InNbSn2 (R3m)

This crystal was modelled from InVGe2 (R3m; itself made from SiGe by substitution) by replacing V by Nb, then replacing Ge by Sn.

Method
Structure relaxed by PBEsol in the program VASP. Relaxed separately: the machine-learned potential PET-OMat-S and r2SCAN (VASP).

Computing times, on virtual CPUs of a shared server
Method | k-points | One run
PBEsol (VASP) | 11×11×11 | 3.5 min on 2 CPUs
r2SCAN (VASP) | 11×11×11 | 3.1 min on 8 CPUs
PET-OMat-S | n/a | under 1 s on 1 CPU
One run is the wall time to compute the 4-atom cell from scratch, at fixed geometry with those k-points, plus any analysis of its bands, orbitals and charges, which differs between methods.

The cell's proportions changed by 51% as it relaxed. A machine-learned potential finds that this structure, once disturbed, distorts and gains at least 100 meV per atom. The density of states is a broadened average over interpolated bands, and can be 20% or more from the value at the Fermi level itself. The Fermi velocity is from interpolated bands, which at times puts it 10 to 20% too low.

Structure
The crystal is trigonal (R3m). Its primitive cell in extended XYZ format, in Å:
4
Lattice="1.5703 2.7198 0 -1.5703 2.7198 0 0 -1.8132 10.7167" pbc="T T T"
Nb 0 1.813 3.304
Sn 0 1.813 8.835
Sn 0 0 5.688
In 0 0 0.927

Properties
Formation energy (eV/atom): PBEsol gives 0.126, PET-OMat-S gives 0.139, r2SCAN gives 0.207
Volume per atom (Å³): PBEsol gives 22.89, PET-OMat-S gives 23.82, r2SCAN gives 23.95
Density of states at E_F (states/eV per atom): PBEsol gives 0.62, r2SCAN gives 0.57
Mean Fermi velocity (10⁵ m/s): PBEsol gives 5.3, r2SCAN gives 5.7

It has no band gap in PBEsol, and the states at the Fermi level are mainly Nb d and Sn p.

Stability
At 0 K, PET-OMat-S finds a vibration that is very soft or unstable. In PBEsol it is unstable against its elements.